Relaxed structures: ScV2Ga4

One point defect at a time was put into ScV2Ga4: Ga-on-Sc antisite; Ga-on-V antisite; Ga vacancy. The perfect cell has 28 atoms. Its lattice was held, and the atoms relaxed.

ScV2Ga4 (I4/mmm), relaxed in r2SCAN+D3(BJ)-ATM:
{"group": "I4/mmm", "cell": {"a": 6.425, "c": 5.129}, "sites": [["Ga", "8h", 0.1991, 0.1991, 0.5], ["Sc", "2a", 0, 0, 0], ["V", "4d", 0, 0.5, 0.25]]}

A neutral Ga-on-Sc antisite in ScV2Ga4 (I4/mmm), 28-atom cell, relaxed in r2SCAN:
{"group": "I4/mmm", "cell": {"a": 9.119, "c": 10.3}, "sites": [["Ga", "2a", 0, 0, 0], ["Ga", "8i", 0, 0.2934, 0], ["Ga", "8j", 0, 0.3032, 0.5], ["Ga", "16n", 0, 0.2003, 0.2536], ["Sc", "2b", 0, 0, 0.5], ["Sc", "4d", 0, 0.5, 0.25], ["V", "16m", 0.2476, 0.2476, 0.3743]]}

A neutral Ga-on-Sc antisite in ScV2Ga4 (I4/mmm), 28-atom cell, relaxed in PBEsol:
{"group": "I4/mmm", "cell": {"a": 9.067, "c": 10.245}, "sites": [["Ga", "2a", 0, 0, 0], ["Ga", "8i", 0, 0.2937, 0], ["Ga", "8j", 0, 0.3025, 0.5], ["Ga", "16n", 0, 0.2007, 0.253], ["Sc", "2b", 0, 0, 0.5], ["Sc", "4d", 0, 0.5, 0.25], ["V", "16m", 0.2475, 0.2475, 0.3745]]}

A neutral Ga-on-V antisite in ScV2Ga4 (I4/mmm), 28-atom cell, spin-polarized, relaxed in r2SCAN (doubtful):
{"group": "I-42m", "cell": {"a": 9.119, "c": 10.3}, "sites": [["Ga", "2b", 0, 0, 0.5], ["Ga", "16j", 0.0491, 0.2484, 0.1251], ["Ga", "16j", 0.0552, 0.2545, 0.6279], ["Sc", "8i", 0.2488, 0.2488, 0.3729], ["V", "2a", 0, 0, 0], ["V", "4c", 0, 0.5, 0], ["V", "4d", 0, 0.5, 0.25], ["V", "4e", 0, 0, 0.2538]]}

A neutral Ga-on-V antisite in ScV2Ga4 (I4/mmm), 28-atom cell, spin-polarized, relaxed in PBEsol:
{"group": "I-42m", "cell": {"a": 9.067, "c": 10.245}, "sites": [["Ga", "2b", 0, 0, 0.5], ["Ga", "16j", 0.0486, 0.2484, 0.1252], ["Ga", "16j", 0.0537, 0.2553, 0.629], ["Sc", "8i", 0.249, 0.249, 0.3731], ["V", "2a", 0, 0, 0], ["V", "4c", 0, 0.5, 0], ["V", "4d", 0, 0.5, 0.25], ["V", "4e", 0, 0, 0.2528]]}

A neutral Ga vacancy in ScV2Ga4 (I4/mmm), 28-atom cell, relaxed in r2SCAN:
{"group": "Imm2", "cell": {"a": 9.119, "b": 10.3, "c": 9.119}, "sites": [["Ga", "2a", 0, 0, 0.7089], ["Ga", "2b", 0, 0.5, 0.2997], ["Ga", "2b", 0, 0.5, 0.6971], ["Ga", "4c", 0.1909, 0, 0.4909], ["Ga", "4c", 0.2013, 0.5, 0.499], ["Ga", "4d", 0, 0.2424, 0.2017], ["Ga", "4d", 0, 0.2494, 0.8004], ["Ga", "8e", 0.1998, 0.2532, 0.9994], ["Sc", "2a", 0, 0, 0.0312], ["Sc", "2b", 0, 0.5, 0.0009], ["Sc", "4d", 0, 0.2458, 0.4992], ["V", "8e", 0.248, 0.3739, 0.7469], ["V", "8e", 0.2497, 0.3752, 0.2485]]}

A neutral Ga vacancy in ScV2Ga4 (I4/mmm), 28-atom cell, relaxed in PBEsol:
{"group": "Imm2", "cell": {"a": 9.067, "b": 10.245, "c": 9.067}, "sites": [["Ga", "2a", 0, 0, 0.711], ["Ga", "2b", 0, 0.5, 0.2987], ["Ga", "2b", 0, 0.5, 0.6971], ["Ga", "4c", 0.189, 0, 0.4903], ["Ga", "4c", 0.2017, 0.5, 0.4985], ["Ga", "4d", 0, 0.2423, 0.2027], ["Ga", "4d", 0, 0.2498, 0.8001], ["Ga", "8e", 0.2, 0.2532, 0.9992], ["Sc", "2a", 0, 0, 0.0337], ["Sc", "2b", 0, 0.5, 0.0002], ["Sc", "4d", 0, 0.2464, 0.4996], ["V", "8e", 0.2478, 0.3742, 0.7467], ["V", "8e", 0.2497, 0.3752, 0.2482]]}

A neutral Ga vacancy in ScV2Ga4 (I4/mmm), 28-atom cell, relaxed in r2SCAN+D3(BJ)-ATM:
{"group": "Imm2", "cell": {"a": 9.086, "b": 10.259, "c": 9.086}, "sites": [["Ga", "2a", 0, 0, 0.709], ["Ga", "2b", 0, 0.5, 0.2999], ["Ga", "2b", 0, 0.5, 0.6971], ["Ga", "4c", 0.1905, 0, 0.4911], ["Ga", "4c", 0.2011, 0.5, 0.499], ["Ga", "4d", 0, 0.2426, 0.2016], ["Ga", "4d", 0, 0.2497, 0.8004], ["Ga", "8e", 0.1997, 0.2532, 0.9993], ["Sc", "2a", 0, 0, 0.0306], ["Sc", "2b", 0, 0.5, 0.001], ["Sc", "4d", 0, 0.2456, 0.4991], ["V", "8e", 0.2485, 0.3741, 0.747], ["V", "8e", 0.2497, 0.3752, 0.2485]]}
